TiTa2C (Cmmm)

TiTa2C was built from ZrTa2C (Cmmm) by replacing Zr by Ti.

How was it computed?
VASP relaxed the cell in r2SCAN, with PBE PAW potentials (C, Ti_sv, Ta_pv), a 520 eV cutoff, Gaussian smearing of 0.1 eV. That geometry also served for the hybrid HSE06 (VASP). A copy was also relaxed with PBEsol (VASP).

Computing times, on virtual CPUs of a shared Intel Xeon server
Method | k-points | One run
r2SCAN (VASP) | 8×8×12 | not given
r2SCAN (GPAW) | 8×8×12 | 3.5 min on 6 CPUs
PBEsol (VASP) | 8×8×12 | not given
SCAN (GPAW) | 8×8×12 | 8.8 min on 2 CPUs
HSE06 (VASP) | 8×8×10 | not given
RPA@r2SCAN (VASP) | n/a | not given
PBEsol+DMFT (w2dynamics) | 16×12×12 | not given
One run is the wall time to compute the 4-atom cell from scratch, at fixed geometry with those k-points, plus any analysis of its bands, orbitals and charges, which differs between methods. HSE06 (VASP) takes its exact exchange from every second k-point along each axis. The RPA's time for a cell covers about twenty starts of its program, on the primitive cell and several k-meshes, which count as one run. DMFT's k-points and times are for primitive cells, which can have fewer atoms, and one run covers its bands and all the iterations of its loop.

A machine-learned potential finds that this structure, once disturbed, distorts and gains at least 40 meV per atom. The formation energy's elemental references include diamond-cubic C. The Fermi velocity is from interpolated bands, which at times puts it 10 to 20% too low. HSE06 tends to make a metal's bands too wide and its moments too large, so a GGA is often nearer to measurement. The density of states is a broadened average over interpolated bands, and can be 20% or more from the value at the Fermi level itself.

What does the calculation predict?
Formation energy (eV/atom): r2SCAN gives −0.422, PBEsol gives −0.358
Volume per atom (Å³): r2SCAN gives 15.15, PBEsol gives 14.82
Density of states at E_F (states/eV per atom): r2SCAN gives 0.56, HSE06 gives 0.41, PBEsol gives 0.51
Highest phonon at Γ (cm⁻¹): PBEsol gives 802
Mean Fermi velocity (10⁵ m/s): r2SCAN gives 3.4, HSE06 gives 4.8, PBEsol gives 3.2

It has no band gap in r2SCAN, and the states at the Fermi level are mainly Ti d and Ta d. It has none in HSE06 either. The machine-learned potential MACE-MPA-0 disagrees on the highest TO phonon at Γ, giving 569 cm⁻¹. Dynamical mean-field theory (PBEsol+DMFT in w2dynamics; U = 3.7 eV and J = 0.57 eV on Ti d) describes the paramagnet at 600 K. Such results depend on U and J. The paramagnet is a Fermi liquid. It has a mass enhancement of 1.1 and no large unscreened d moment.

What is known of its stability?
At 0 K, PBEsol finds it unstable against strain. The RPA's numerical error is about 5 meV per atom in a crystal with a clear gap and 15 in one without, or at times three times that, so it doesn't resolve smaller differences. In RPA@r2SCAN (VASP), at the r2SCAN geometry, this crystal's formation energy from the elements is −0.378 eV/atom.

Where are the atoms?
The crystal is orthorhombic (Cmmm). Its primitive cell in JSON:
{"lattice_angstrom": [[2.3175, -4.3302, 0.0], [2.3175, 4.3302, 0.0], [0.0, 0.0, 3.0188]], "species": ["C", "Ti", "Ta", "Ta"], "fractional": [[0.5, 0.5, 0.0], [0.0, 0.0, 0.0], [0.6707, 0.3293, 0.5], [0.3293, 0.6707, 0.5]]}